Relaxed structures: ScNiSn

The outermost plane of Sn on both faces of a (100) film of ScNiSn was replaced by Si, Ge or In. The film has 18 atoms in its cell. They relaxed, at the in-plane lattice that an earlier step gave it.

A (100) film of ScNiSn, about 10 Å thick, relaxed in PBEsol:
18
Lattice="4.3178 0 0 0 7.4109 0 0 0 22.3376" pbc="T T F"
Sn 3.238 4.436 6.244
Ni 1.079 3.484 7.121
Sc 1.079 5.87 7.829
Sc 3.238 1.789 7.897
Ni 3.238 4.289 8.873
Ni 1.079 0.62 9.578
Sn 1.079 3.126 9.571
Sn 3.238 6.717 9.698
Sc 3.238 1.888 11.132
Sc 1.079 5.523 11.206
Sn 1.079 0.694 12.639
Sn 3.238 4.285 12.767
Ni 3.238 6.791 12.759
Ni 1.079 3.122 13.464
Sc 1.079 5.622 14.441
Sc 3.238 1.541 14.508
Ni 3.238 3.927 15.216
Sn 1.079 2.975 16.094

A (100) film of ScNiSn, about 10 Å thick, relaxed in r2SCAN:
18
Lattice="4.3178 0 0 0 7.4109 0 0 0 22.3376" pbc="T T F"
Sn 3.238 4.282 6.086
Ni 1.079 3.367 7.104
Sc 1.079 5.811 7.588
Sc 3.238 1.772 7.793
Ni 3.238 4.258 8.723
Ni 1.079 0.645 9.105
Sn 3.238 6.724 9.432
Sn 1.079 3.138 9.589
Sc 3.238 1.7 11.187
Sc 1.079 5.711 11.15
Sn 3.238 4.273 12.748
Sn 1.079 0.686 12.905
Ni 3.238 6.766 13.233
Ni 1.079 3.153 13.615
Sc 1.079 5.639 14.545
Sc 3.238 1.6 14.75
Ni 3.238 4.044 15.233
Sn 1.079 3.129 16.252

A (100) film of ScNiSn, about 10 Å thick, with Si for the outermost Sn, relaxed in PBEsol:
18
Lattice="4.3178 0 0 0 7.4109 0 0 0 22.8496" pbc="T T F"
Si 3.238 4.234 7.14
Ni 1.079 3.469 7.151
Sc 3.238 1.703 8.149
Sc 1.079 5.72 8.182
Ni 3.238 4.334 9.601
Sn 1.079 3.066 9.657
Ni 1.079 0.585 9.805
Sn 3.238 6.775 10.094
Sc 3.238 2.055 11.393
Sc 1.079 5.355 11.457
Sn 1.079 0.635 12.756
Ni 3.238 6.826 13.044
Ni 1.079 3.077 13.249
Sn 3.238 4.345 13.192
Sc 3.238 1.69 14.667
Sc 1.079 5.708 14.7
Si 1.079 3.176 15.709
Ni 3.238 3.942 15.699

A (100) film of ScNiSn, about 10 Å thick, with Si for the outermost Sn, relaxed in r2SCAN:
18
Lattice="4.3178 0 0 0 7.4109 0 0 0 22.8496" pbc="T T F"
Si 3.238 4.237 7.039
Ni 1.079 3.488 7.079
Sc 3.238 1.699 8.099
Sc 1.079 5.727 8.139
Ni 3.238 4.337 9.528
Sn 1.079 3.064 9.589
Ni 1.079 0.584 9.774
Sn 3.238 6.773 10.081
Sc 3.238 2.085 11.386
Sc 1.079 5.326 11.463
Sn 1.079 0.638 12.769
Ni 3.238 6.827 13.076
Ni 1.079 3.074 13.321
Sn 3.238 4.347 13.26
Sc 3.238 1.684 14.711
Sc 1.079 5.712 14.75
Si 1.079 3.174 15.81
Ni 3.238 3.923 15.771

A (100) film of ScNiSn, about 10 Å thick, with Ge for the outermost Sn, relaxed in PBEsol:
18
Lattice="4.3178 0 0 0 7.4109 0 0 0 22.8496" pbc="T T F"
Ge 3.238 4.281 7.023
Ni 1.079 3.427 7.169
Sc 3.238 1.736 8.152
Sc 1.079 5.704 8.181
Ni 3.238 4.328 9.625
Sn 1.079 3.067 9.675
Ni 1.079 0.587 9.827
Sn 3.238 6.777 10.071
Sc 3.238 2.038 11.399
Sc 1.079 5.373 11.451
Sn 1.079 0.634 12.779
Ni 3.238 6.824 13.023
Ni 1.079 3.083 13.225
Sn 3.238 4.344 13.174
Sc 3.238 1.707 14.668
Sc 1.079 5.675 14.698
Ni 3.238 3.984 15.681
Ge 1.079 3.13 15.826

A (100) film of ScNiSn, about 10 Å thick, with Ge for the outermost Sn, relaxed in r2SCAN:
18
Lattice="4.3178 0 0 0 7.4109 0 0 0 22.8496" pbc="T T F"
Ge 3.238 4.286 6.919
Ni 1.079 3.45 7.093
Sc 3.238 1.731 8.098
Sc 1.079 5.713 8.137
Sn 1.079 3.063 9.601
Ni 3.238 4.33 9.559
Ni 1.079 0.585 9.797
Sn 3.238 6.775 10.059
Sc 3.238 2.071 11.392
Sc 1.079 5.34 11.458
Sn 1.079 0.636 12.79
Ni 3.238 6.826 13.052
Sn 3.238 4.348 13.248
Ni 1.079 3.081 13.29
Sc 3.238 1.698 14.712
Sc 1.079 5.68 14.751
Ni 3.238 3.961 15.757
Ge 1.079 3.124 15.931

A (100) film of ScNiSn, about 10 Å thick, with In for the outermost Sn, relaxed in PBEsol:
18
Lattice="4.3178 0 0 0 7.4109 0 0 0 22.8496" pbc="T T F"
In 3.238 4.333 6.373
Ni 1.079 3.437 7.361
Sc 1.079 5.789 8.118
Sc 3.238 1.805 8.15
Ni 3.238 4.284 9.103
Sn 1.079 3.139 9.818
Ni 1.079 0.629 9.921
Sn 3.238 6.726 9.916
Sc 3.238 1.868 11.375
Sc 1.079 5.543 11.474
Sn 1.079 0.685 12.934
Ni 3.238 6.782 12.929
Sn 3.238 4.272 13.032
Ni 1.079 3.127 13.746
Sc 3.238 1.622 14.732
Sc 1.079 5.606 14.699
Ni 3.238 3.974 15.488
In 1.079 3.078 16.477

A (100) film of ScNiSn, about 10 Å thick, with In for the outermost Sn, relaxed in r2SCAN:
18
Lattice="4.3178 0 0 0 7.4109 0 0 0 22.8496" pbc="T T F"
In 3.238 4.208 6.226
Ni 1.079 3.411 7.287
Sc 1.079 5.788 8.032
Sc 3.238 1.79 8.102
Ni 3.238 4.297 8.935
Ni 1.079 0.647 9.815
Sn 1.079 3.173 9.768
Sn 3.238 6.717 9.835
Sc 3.238 1.827 11.364
Sc 1.079 5.583 11.486
Sn 1.079 0.694 13.014
Ni 3.238 6.764 13.035
Sn 3.238 4.237 13.082
Ni 1.079 3.114 13.914
Sc 1.079 5.621 14.747
Sc 3.238 1.623 14.818
Ni 3.238 4 15.563
In 1.079 3.203 16.624
